Tetragonal LaCdIn5 from first principles

This crystal was built from LaAgIn5 (P4/mmm) by replacing Ag by Cd.

Method
Structure relaxed by r2SCAN in a DFT program. Relaxed separately: the hybrid HSE06, PBEsol and the machine-learned potential SevenNet-0.

Computing times, on virtual CPUs of a shared AMD EPYC server
Method | k-points | One run
r2SCAN | 7×7×5 | 46 s on 1 CPU
PBEsol | 7×7×5 | 23 s on 1 CPU
r2SCAN+SOC | 7×7×5 | 67 s on 1 CPU
HSE06 | 6×6×4 | 90 s on 4 CPUs
SevenNet-0 | n/a | under 1 s on 1 CPU
One run is the wall time to compute the 7-atom cell from scratch, at fixed geometry with those k-points, plus any analysis of its bands, orbitals and charges, which differs between methods.

HSE06 tends to make a metal's bands too wide and its moments too large, so a GGA is often nearer to measurement. The density of states is a broadened average over interpolated bands, and can be 20% or more from the value at the Fermi level itself.

Properties
Property | r2SCAN | HSE06 | PBEsol | SevenNet-0
Formation energy (eV/atom) | −0.313 | −0.298 | −0.258 | −0.278
Volume per atom (Å³) | 27.16 | 27.32 | 26.19 | 27.54
Bulk modulus (GPa) | 49 | 47 | 53 | 38
Density of states at E_F (states/eV per atom) | 0.34 | 0.27 | 0.37 | n/a
Shear modulus (GPa) | 19 | 20 | 21 | 9
Debye temperature from elasticity (K) | 181 | 183 | 188 | 126
Highest phonon at Γ (cm⁻¹) | n/a | 152 | 156 | 121

It has no band gap in r2SCAN. It has none in HSE06 either. With 10×10×6 k-points in place of 7×7×5, r2SCAN gives a density of states at E_F of 0.41 states/eV per atom.

Stability
At 0 K, PBEsol finds no imaginary vibration at the zone centre, though SevenNet-0 finds it unstable, with imaginary vibration in a supercell of 56 atoms (down to 32i cm⁻¹).

Structure
{"space_group": "P4/mmm (No. 123)", "abc_angstrom": [4.993, 4.993, 7.626], "angles": [90, 90, 90], "sites": [["Cd", "1b", 0, 0, 0.5], ["In", "1c", 0.5, 0.5, 0], ["In", "4i", 0, 0.5, 0.2906], ["La", "1a", 0, 0, 0]]}